Crystal record: LaYSn2 (Amm2)

LaYSn2 was modelled from LaYGa2 (Amm2) by replacing Ga by Sn.

Method
r2SCAN: meta-GGA DFT (our DFT code), gave the structure
PBEsol: plane-wave DFT (our DFT code), relaxed for itself

Computing times, on virtual CPUs of a shared AMD EPYC server
Method | k-points | One run
r2SCAN (our DFT code) | 10×10×10 | 1.9 min on 1 CPU
PBEsol (our DFT code) | 10×10×10 | 66 s on 1 CPU
LAK (VASP) | 10×10×10 | not given
HSE06 (our DFT code) | 8×8×8 | 86 s on 6 CPUs
One run is the wall time to compute the 4-atom cell from scratch, at fixed geometry with those k-points, plus any analysis of its bands, orbitals and charges, which differs between methods.

The plasma energy is the unscreened one, from the bands' slopes on the Fermi surface, which was sampled on a fine grid of its own, and not on the k-mesh. It is not the plasmon's energy, which is shifted by transitions between bands. Among metals that have been measured, Drude fits to optical data mostly come within 10% of such values for simple and noble metals. They are up to about 40% lower for transition metals and their compounds, and lower still for strongly correlated ones. The mean over directions is a root mean square. The resistivity is only the part that phonons cause in a perfect, ordered crystal, by the Boltzmann equation with harmonic phonons and no thermal expansion. In tests, half of 74 compounds measured 1.1 to 2 times r2SCAN's value, or 1.2 to 2.1 times PBEsol's, in part from their defects. A quarter measured more, carbides often several times as much, and a few about a third less than was computed. The mean over directions is the inverse of the mean conductivity, and is near a polycrystal's value.

Structure
{"space_group": "Amm2 (No. 38)", "abc_angstrom": [4.382, 4.665, 11.742], "angles": [90, 90, 90], "sites": [["Sn", "2a", 0, 0, 0.2666], ["Sn", "2b", 0.5, 0, 0.4454], ["Y", "2b", 0.5, 0, 0.7231], ["La", "2a", 0, 0, 0.9943]]}

Stability
At 0 K, r2SCAN finds no imaginary vibration in a supercell of 108 atoms.

Properties
Property | Method and value
Formation energy (eV/atom) | r2SCAN gives −0.874, PBEsol gives −0.825
Volume per atom (Å³) | r2SCAN gives 30.00, PBEsol gives 28.86
Resistivity from phonons at 300 K (mean over directions), in μΩ cm | r2SCAN gives 54.9, PBEsol gives 44.7
Drude plasma energy (mean over directions), in eV | r2SCAN gives 3.09, PBEsol gives 3.06

It has no band gap in r2SCAN, and the states at the Fermi level are mainly Y d, La d and Sn p. It has none in HSE06 either.